Crystal record: BaMg2CdGa (I4mm)

BaMg2CdGa was derived from BaMg2InGa (I4mm) by replacing In by Cd.

How was it computed?
The geometry is from r2SCAN (our DFT code, 500 eV cutoff) under symmetry constraints. Values from the hybrid HSE06 (our DFT code) follow a separate relaxation.

Computing times, on virtual CPUs of a shared Intel Xeon server
Method | k-points | One run
r2SCAN (our DFT code) | 8×8×8 | 1.9 min on 1 CPU
r2SCAN+D3(BJ)-ATM (our DFT code) | 8×8×8 | 79 s on 1 CPU
OFR2 (VASP) | 8×8×8 | not given
HSE06 (our DFT code) | 7×7×7 | 1.9 min on 6 CPUs
One run is the wall time to compute the 5-atom cell from scratch, at fixed geometry with those k-points, plus any analysis of its bands, orbitals and charges, which differs between methods.

The plasma energy is the unscreened one, from the bands' slopes on the Fermi surface, which was sampled on a fine grid of its own, and not on the k-mesh. It is not the plasmon's energy, which is shifted by transitions between bands. Among metals that have been measured, Drude fits to optical data mostly come within 10% of such values for simple and noble metals. They are up to about 40% lower for transition metals and their compounds, and lower still for strongly correlated ones. The mean over directions is a root mean square. The resistivity is only the part that phonons cause in a perfect, ordered crystal, by the Boltzmann equation with harmonic phonons and no thermal expansion. In tests, half of 74 compounds measured 1.1 to 2 times r2SCAN's value, or 1.2 to 2.1 times PBEsol's, in part from their defects. A quarter measured more, carbides often several times as much, and a few about a third less than was computed. The mean over directions is the inverse of the mean conductivity, and is near a polycrystal's value. HSE06 tends to make a metal's bands too wide and its moments too large, so a GGA is often nearer to measurement.

Where are the atoms?
The crystal is tetragonal (I4mm). Its primitive cell in POSCAR format:
BaMg2CdGa
1.0
-4.8077 0 0
0 4.8077 0
2.4038 -2.4038 -5.9642
Mg Ga Cd Ba
2 1 1 1
Direct
0.7624 0.2624 0.5248
0.2624 0.7624 0.5248
0.3838 0.3838 0.7677
0.6127 0.6127 0.2255
0.999 0.999 0.998

What does the calculation predict?
Formation energy (eV/atom): r2SCAN gives −0.307, HSE06 gives −0.281
Volume per atom (Å³): r2SCAN gives 27.57, HSE06 gives 28.01
Resistivity from phonons at 300 K (mean over directions), in μΩ cm: r2SCAN gives 27.6
Drude plasma energy (mean over directions), in eV: r2SCAN gives 4.21

It has no band gap in r2SCAN. It has none in HSE06 either.

What is known of its stability?
At 0 K, r2SCAN finds no imaginary vibration in a supercell of 135 atoms.